Relaxed structures: BAl2P2As

In BAl2P2As, every P atom was replaced by N or Sb. Each began in the structure of BAl2P2As, and the atoms and the lattice relaxed within its symmetry.

BAl2P2As (P3m1), relaxed in r2SCAN (VASP):
{"group": "P3m1", "cell": {"a": 3.694, "c": 18.58}, "sites": [["Al", "1b", "1/3", "2/3", 0.6654], ["Al", "1c", "2/3", "1/3", 0.1656], ["Al", "1c", "2/3", "1/3", 0.4911], ["Al", "1c", "2/3", "1/3", 0.84], ["As", "1c", "2/3", "1/3", 0.2986], ["As", "1c", "2/3", "1/3", 0.9731], ["B", "1b", "1/3", "2/3", 0.0103], ["B", "1b", "1/3", "2/3", 0.3358], ["P", "1b", "1/3", "2/3", 0.1173], ["P", "1b", "1/3", "2/3", 0.4427], ["P", "1b", "1/3", "2/3", 0.7924], ["P", "1c", "2/3", "1/3", 0.6178]]}

BAl2P2As (P3m1), relaxed in WC (GPAW):
{"group": "P3m1", "cell": {"a": 3.683, "c": 18.609}, "sites": [["Al", "1b", "1/3", "2/3", 0.6657], ["Al", "1c", "2/3", "1/3", 0.1659], ["Al", "1c", "2/3", "1/3", 0.4909], ["Al", "1c", "2/3", "1/3", 0.8408], ["As", "1c", "2/3", "1/3", 0.2989], ["As", "1c", "2/3", "1/3", 0.9739], ["B", "1b", "1/3", "2/3", 0.0102], ["B", "1b", "1/3", "2/3", 0.3353], ["P", "1b", "1/3", "2/3", 0.1168], ["P", "1b", "1/3", "2/3", 0.4418], ["P", "1b", "1/3", "2/3", 0.7924], ["P", "1c", "2/3", "1/3", 0.6174]]}

BAl2P2As (P3m1), relaxed in r2SCAN-L (VASP):
{"group": "P3m1", "cell": {"a": 3.691, "c": 18.542}, "sites": [["Al", "1b", "1/3", "2/3", 0.6653], ["Al", "1c", "2/3", "1/3", 0.1656], ["Al", "1c", "2/3", "1/3", 0.4913], ["Al", "1c", "2/3", "1/3", 0.8394], ["As", "1c", "2/3", "1/3", 0.2987], ["As", "1c", "2/3", "1/3", 0.9728], ["B", "1b", "1/3", "2/3", 0.0102], ["B", "1b", "1/3", "2/3", 0.3361], ["P", "1b", "1/3", "2/3", 0.1174], ["P", "1b", "1/3", "2/3", 0.4432], ["P", "1b", "1/3", "2/3", 0.7921], ["P", "1c", "2/3", "1/3", 0.6179]]}

BAl2P2As (P3m1), relaxed in HSE12s (VASP):
{"group": "P3m1", "cell": {"a": 3.677, "c": 18.529}, "sites": [["Al", "1b", "1/3", "2/3", 0.6656], ["Al", "1c", "2/3", "1/3", 0.1658], ["Al", "1c", "2/3", "1/3", 0.4908], ["Al", "1c", "2/3", "1/3", 0.8406], ["As", "1c", "2/3", "1/3", 0.2988], ["As", "1c", "2/3", "1/3", 0.9737], ["B", "1b", "1/3", "2/3", 0.0101], ["B", "1b", "1/3", "2/3", 0.3352], ["P", "1b", "1/3", "2/3", 0.1171], ["P", "1b", "1/3", "2/3", 0.4421], ["P", "1b", "1/3", "2/3", 0.7926], ["P", "1c", "2/3", "1/3", 0.6176]]}

BAl2N2As (P3m1), relaxed in r2SCAN (VASP):
{"group": "P3m1", "cell": {"a": 3.201, "c": 15.777}, "sites": [["Al", "1b", "1/3", "2/3", 0.6534], ["Al", "1c", "2/3", "1/3", 0.1531], ["Al", "1c", "2/3", "1/3", 0.498], ["Al", "1c", "2/3", "1/3", 0.8083], ["As", "1c", "2/3", "1/3", 0.3103], ["As", "1c", "2/3", "1/3", 0.9655], ["B", "1b", "1/3", "2/3", 0.019], ["B", "1b", "1/3", "2/3", 0.3638], ["N", "1b", "1/3", "2/3", 0.1203], ["N", "1b", "1/3", "2/3", 0.4651], ["N", "1b", "1/3", "2/3", 0.7742], ["N", "1c", "2/3", "1/3", 0.6191]]}

BAl2N2As (P3m1), relaxed in PBEsol (VASP):
{"group": "P3m1", "cell": {"a": 3.203, "c": 15.793}, "sites": [["Al", "1b", "1/3", "2/3", 0.6533], ["Al", "1c", "2/3", "1/3", 0.1531], ["Al", "1c", "2/3", "1/3", 0.4978], ["Al", "1c", "2/3", "1/3", 0.8085], ["As", "1c", "2/3", "1/3", 0.3103], ["As", "1c", "2/3", "1/3", 0.9657], ["B", "1b", "1/3", "2/3", 0.0195], ["B", "1b", "1/3", "2/3", 0.3641], ["N", "1b", "1/3", "2/3", 0.12], ["N", "1b", "1/3", "2/3", 0.4646], ["N", "1b", "1/3", "2/3", 0.7742], ["N", "1c", "2/3", "1/3", 0.6189]]}

BAl2N2As (P3m1), relaxed in r2SCAN-L (VASP):
{"group": "P3m1", "cell": {"a": 3.199, "c": 15.798}, "sites": [["Al", "1b", "1/3", "2/3", 0.6538], ["Al", "1c", "2/3", "1/3", 0.1533], ["Al", "1c", "2/3", "1/3", 0.4984], ["Al", "1c", "2/3", "1/3", 0.8085], ["As", "1c", "2/3", "1/3", 0.3101], ["As", "1c", "2/3", "1/3", 0.9651], ["B", "1b", "1/3", "2/3", 0.0187], ["B", "1b", "1/3", "2/3", 0.3636], ["N", "1b", "1/3", "2/3", 0.12], ["N", "1b", "1/3", "2/3", 0.465], ["N", "1b", "1/3", "2/3", 0.7742], ["N", "1c", "2/3", "1/3", 0.6192]]}

BAl2N2As (P3m1), relaxed in HSE06 (VASP):
{"group": "P3m1", "cell": {"a": 3.195, "c": 15.761}, "sites": [["Al", "1b", "1/3", "2/3", 0.6533], ["Al", "1c", "2/3", "1/3", 0.1531], ["Al", "1c", "2/3", "1/3", 0.4979], ["Al", "1c", "2/3", "1/3", 0.8084], ["As", "1c", "2/3", "1/3", 0.3105], ["As", "1c", "2/3", "1/3", 0.9658], ["B", "1b", "1/3", "2/3", 0.0192], ["B", "1b", "1/3", "2/3", 0.364], ["N", "1b", "1/3", "2/3", 0.12], ["N", "1b", "1/3", "2/3", 0.4647], ["N", "1b", "1/3", "2/3", 0.7741], ["N", "1c", "2/3", "1/3", 0.6189]]}

BAl2N2As (P3m1), relaxed in HSE12s (VASP):
{"group": "P3m1", "cell": {"a": 3.183, "c": 15.693}, "sites": [["Al", "1b", "1/3", "2/3", 0.6532], ["Al", "1c", "2/3", "1/3", 0.1529], ["Al", "1c", "2/3", "1/3", 0.498], ["Al", "1c", "2/3", "1/3", 0.808], ["As", "1c", "2/3", "1/3", 0.3107], ["As", "1c", "2/3", "1/3", 0.9657], ["B", "1b", "1/3", "2/3", 0.0192], ["B", "1b", "1/3", "2/3", 0.3642], ["N", "1b", "1/3", "2/3", 0.1201], ["N", "1b", "1/3", "2/3", 0.4651], ["N", "1b", "1/3", "2/3", 0.774], ["N", "1c", "2/3", "1/3", 0.619]]}

BAl2Sb2As (P3m1), unstable to distortion according to a learned potential, relaxed in r2SCAN (VASP):
{"group": "P3m1", "cell": {"a": 4.059, "c": 20.396}, "sites": [["Al", "1b", "1/3", "2/3", 0.6707], ["Al", "1c", "2/3", "1/3", 0.171], ["Al", "1c", "2/3", "1/3", 0.4881], ["Al", "1c", "2/3", "1/3", 0.8535], ["As", "1c", "2/3", "1/3", 0.2921], ["As", "1c", "2/3", "1/3", 0.9745], ["B", "1b", "1/3", "2/3", 0.0056], ["B", "1b", "1/3", "2/3", 0.323], ["Sb", "1b", "1/3", "2/3", 0.1179], ["Sb", "1b", "1/3", "2/3", 0.4355], ["Sb", "1b", "1/3", "2/3", 0.8002], ["Sb", "1c", "2/3", "1/3", 0.6178]]}

BAl2Sb2As (P3m1), unstable to distortion according to a learned potential, relaxed in PBEsol (VASP):
{"group": "P3m1", "cell": {"a": 4.022, "c": 20.428}, "sites": [["Al", "1b", "1/3", "2/3", 0.6714], ["Al", "1c", "2/3", "1/3", 0.1722], ["Al", "1c", "2/3", "1/3", 0.4878], ["Al", "1c", "2/3", "1/3", 0.8552], ["As", "1c", "2/3", "1/3", 0.2929], ["As", "1c", "2/3", "1/3", 0.9759], ["B", "1b", "1/3", "2/3", 0.0053], ["B", "1b", "1/3", "2/3", 0.3216], ["Sb", "1b", "1/3", "2/3", 0.1169], ["Sb", "1b", "1/3", "2/3", 0.4336], ["Sb", "1b", "1/3", "2/3", 0.8002], ["Sb", "1c", "2/3", "1/3", 0.6169]]}

BAl2Sb2As (P3m1), unstable to distortion according to a learned potential, relaxed in WC (GPAW):
{"group": "P3m1", "cell": {"a": 4.016, "c": 20.372}, "sites": [["Al", "1b", "1/3", "2/3", 0.6712], ["Al", "1c", "2/3", "1/3", 0.1718], ["Al", "1c", "2/3", "1/3", 0.488], ["Al", "1c", "2/3", "1/3", 0.8546], ["As", "1c", "2/3", "1/3", 0.2929], ["As", "1c", "2/3", "1/3", 0.9757], ["B", "1b", "1/3", "2/3", 0.0056], ["B", "1b", "1/3", "2/3", 0.3223], ["Sb", "1b", "1/3", "2/3", 0.117], ["Sb", "1b", "1/3", "2/3", 0.4339], ["Sb", "1b", "1/3", "2/3", 0.8], ["Sb", "1c", "2/3", "1/3", 0.617]]}

BAl2Sb2As (P3m1), unstable to distortion according to a learned potential, relaxed in r2SCAN-L (VASP):
{"group": "P3m1", "cell": {"a": 4.057, "c": 20.353}, "sites": [["Al", "1b", "1/3", "2/3", 0.6707], ["Al", "1c", "2/3", "1/3", 0.1709], ["Al", "1c", "2/3", "1/3", 0.488], ["Al", "1c", "2/3", "1/3", 0.8535], ["As", "1c", "2/3", "1/3", 0.292], ["As", "1c", "2/3", "1/3", 0.9745], ["B", "1b", "1/3", "2/3", 0.0057], ["B", "1b", "1/3", "2/3", 0.323], ["Sb", "1b", "1/3", "2/3", 0.118], ["Sb", "1b", "1/3", "2/3", 0.4355], ["Sb", "1b", "1/3", "2/3", 0.8003], ["Sb", "1c", "2/3", "1/3", 0.6178]]}

BAl2Sb2As (P3m1), unstable to distortion according to a learned potential, relaxed in HSE06 (VASP):
{"group": "P3m1", "cell": {"a": 4.037, "c": 20.358}, "sites": [["Al", "1b", "1/3", "2/3", 0.6708], ["Al", "1c", "2/3", "1/3", 0.1713], ["Al", "1c", "2/3", "1/3", 0.4879], ["Al", "1c", "2/3", "1/3", 0.854], ["As", "1c", "2/3", "1/3", 0.2924], ["As", "1c", "2/3", "1/3", 0.9751], ["B", "1b", "1/3", "2/3", 0.0056], ["B", "1b", "1/3", "2/3", 0.3226], ["Sb", "1b", "1/3", "2/3", 0.1176], ["Sb", "1b", "1/3", "2/3", 0.4348], ["Sb", "1b", "1/3", "2/3", 0.8003], ["Sb", "1c", "2/3", "1/3", 0.6175]]}

BAl2Sb2As (P3m1), unstable to distortion according to a learned potential, relaxed in HSE12s (VASP):
{"group": "P3m1", "cell": {"a": 4.029, "c": 20.316}, "sites": [["Al", "1b", "1/3", "2/3", 0.6709], ["Al", "1c", "2/3", "1/3", 0.1713], ["Al", "1c", "2/3", "1/3", 0.4879], ["Al", "1c", "2/3", "1/3", 0.854], ["As", "1c", "2/3", "1/3", 0.2923], ["As", "1c", "2/3", "1/3", 0.9751], ["B", "1b", "1/3", "2/3", 0.0055], ["B", "1b", "1/3", "2/3", 0.3226], ["Sb", "1b", "1/3", "2/3", 0.1176], ["Sb", "1b", "1/3", "2/3", 0.4349], ["Sb", "1b", "1/3", "2/3", 0.8003], ["Sb", "1c", "2/3", "1/3", 0.6176]]}
